Relaxed structures from a DFT study of Al on Bi's site in Bi2Te3 (R-3m)

They can include metastable forms and reference structures, such as a clean host or a free molecule. Learned potentials proposed many of the starting structures, and made any amorphous part.

A periodic cell (AlBi19Te30), relaxed in DD-RSH-CAM:
50
Lattice="-10.9873 3.8061 0 -2.1975 6.3435 -10.4599 -2.1975 -8.8809 -10.4599" pbc="T T T"
Bi -8.764 0.006 -18.876
Bi -13.186 -0.002 -18.837
Te -10.982 -1.28 -17.123
Te -6.604 -1.305 -17.112
Te -13.192 2.518 -17.127
Te -13.168 -2.5 -14.257
Te -8.758 -2.483 -14.252
Te -4.359 -2.477 -14.29
Te -10.939 1.308 -14.216
Te -6.575 1.334 -14.239
Te -13.173 5.132 -14.222
Te -8.816 5.1 -14.212
Bi -10.979 -3.791 -12.508
Bi -6.58 -3.764 -12.524
Bi -13.167 0.014 -12.532
Bi -8.776 0.023 -12.507
Bi -4.401 0.017 -12.512
Bi -11.012 3.834 -12.465
Bi -6.613 3.829 -12.479
Bi -13.177 7.637 -12.474
Te -2.205 -8.871 -10.452
Te -8.785 -5.068 -10.468
Te -10.985 -1.262 -10.473
Te -6.467 -1.353 -10.397
Te -2.307 -1.314 -10.382
Te -4.409 2.529 -10.446
Te -8.794 2.551 -10.441
Te -10.989 6.347 -10.43
Te -6.591 6.347 -10.44
Te -4.395 -4.836 -10.328
Al -4.408 -2.622 -8.555
Bi -2.202 -6.337 -8.415
Bi -8.755 -2.539 -8.421
Bi -6.62 1.215 -8.406
Bi -2.219 1.209 -8.408
Bi -11.038 1.268 -8.415
Bi -4.394 5.048 -8.376
Bi -8.783 5.063 -8.374
Te -6.404 -3.73 -6.892
Te -2.425 -3.719 -6.889
Te -4.436 -0.36 -6.933
Te -8.84 -0.051 -6.659
Te -2.219 3.74 -6.65
Te -6.605 3.734 -6.639
Te -11.012 3.761 -6.647
Te -2.179 -1.202 -3.759
Te -8.767 2.573 -3.786
Te -4.366 2.568 -3.802
Bi -2.188 1.27 -2.07
Bi -6.582 1.297 -2.04

A periodic cell (AlBi19Te30, charge -1, net moment 1 μB), relaxed in DD-RSH-CAM:
50
Lattice="-10.9873 3.8061 0 -2.1975 6.3435 -10.4599 -2.1975 -8.8809 -10.4599" pbc="T T T"
Te -4.406 -2.533 -20.915
Bi -8.743 0.039 -18.888
Bi -13.195 -0.017 -18.848
Te -10.984 -1.275 -17.127
Te -6.609 -1.301 -17.13
Te -13.195 2.507 -17.144
Te -13.175 -2.491 -14.255
Te -8.764 -2.481 -14.25
Te -4.365 -2.487 -14.276
Te -10.908 1.317 -14.219
Te -6.573 1.32 -14.236
Te -13.189 5.125 -14.232
Te -8.837 5.087 -14.202
Bi -10.985 -3.783 -12.521
Bi -6.576 -3.784 -12.529
Bi -13.155 0.02 -12.542
Bi -8.73 0.008 -12.468
Bi -4.403 0.016 -12.524
Bi -6.613 3.84 -12.495
Bi -13.208 7.646 -12.511
Bi -11.052 3.79 -12.447
Te -8.794 -5.077 -10.466
Te -10.986 -1.265 -10.475
Te -6.6 6.345 -10.456
Te -4.383 -4.936 -10.424
Te -6.482 -1.348 -10.408
Te -2.348 -1.333 -10.358
Te -4.413 2.528 -10.45
Te -8.808 2.552 -10.443
Te -11.007 6.337 -10.43
Al -4.385 -2.544 -8.468
Bi -2.216 -6.321 -8.419
Bi -8.746 -2.549 -8.421
Bi -6.611 1.183 -8.4
Bi -2.244 1.191 -8.395
Bi -11.059 1.261 -8.408
Bi -4.404 5.042 -8.378
Bi -8.8 5.069 -8.371
Te -6.409 -3.732 -6.874
Te -2.408 -3.738 -6.839
Te -4.447 -0.274 -6.804
Te -8.849 -0.058 -6.666
Te -6.615 3.731 -6.655
Te -2.236 3.737 -6.652
Te -11.027 3.752 -6.648
Te -8.78 2.579 -3.795
Te -4.386 2.563 -3.786
Te -2.187 -1.186 -3.746
Bi -6.615 1.268 -2.041
Bi -2.209 1.353 -1.986

A periodic cell (AlBi19Te30, charge -2), relaxed in DD-RSH-CAM:
50
Lattice="-10.9873 3.8061 0 -2.1975 6.3435 -10.4599 -2.1975 -8.8809 -10.4599" pbc="T T T"
Bi -13.193 -0.025 -18.871
Bi -8.721 0.065 -18.897
Te -10.975 -1.27 -17.139
Te -6.602 -1.299 -17.139
Te -13.179 2.497 -17.142
Te -13.17 -2.474 -14.264
Te -8.762 -2.463 -14.264
Te -4.347 -2.482 -14.28
Te -10.838 1.341 -14.26
Te -6.564 1.314 -14.242
Te -13.188 5.118 -14.24
Te -8.843 5.072 -14.211
Bi -13.112 0.048 -12.561
Bi -10.98 -3.773 -12.538
Bi -6.568 -3.79 -12.543
Bi -4.389 0.022 -12.532
Bi -6.607 3.846 -12.508
Bi -13.213 7.657 -12.534
Bi -8.686 0.008 -12.436
Bi -11.085 3.743 -12.418
Te -2.202 -8.872 -10.468
Te -8.785 -5.084 -10.471
Te -4.346 -4.95 -10.485
Te -10.975 -1.264 -10.479
Te -4.407 2.527 -10.451
Te -6.595 6.352 -10.473
Te -6.477 -1.351 -10.417
Te -2.369 -1.349 -10.358
Te -8.805 2.558 -10.444
Te -11.015 6.332 -10.429
Al -4.386 -2.527 -8.472
Bi -2.203 -6.303 -8.411
Bi -8.733 -2.569 -8.428
Bi -6.595 1.165 -8.392
Bi -2.264 1.176 -8.385
Bi -11.061 1.258 -8.403
Bi -4.4 5.044 -8.397
Bi -8.799 5.076 -8.389
Te -6.395 -3.728 -6.853
Te -2.385 -3.748 -6.8
Te -4.461 -0.235 -6.717
Te -8.849 -0.066 -6.669
Te -6.611 3.737 -6.668
Te -2.24 3.729 -6.658
Te -11.028 3.751 -6.649
Te -2.177 -1.188 -3.774
Te -8.775 2.59 -3.815
Te -4.39 2.564 -3.788
Bi -6.627 1.234 -2.051
Bi -2.212 1.391 -1.948
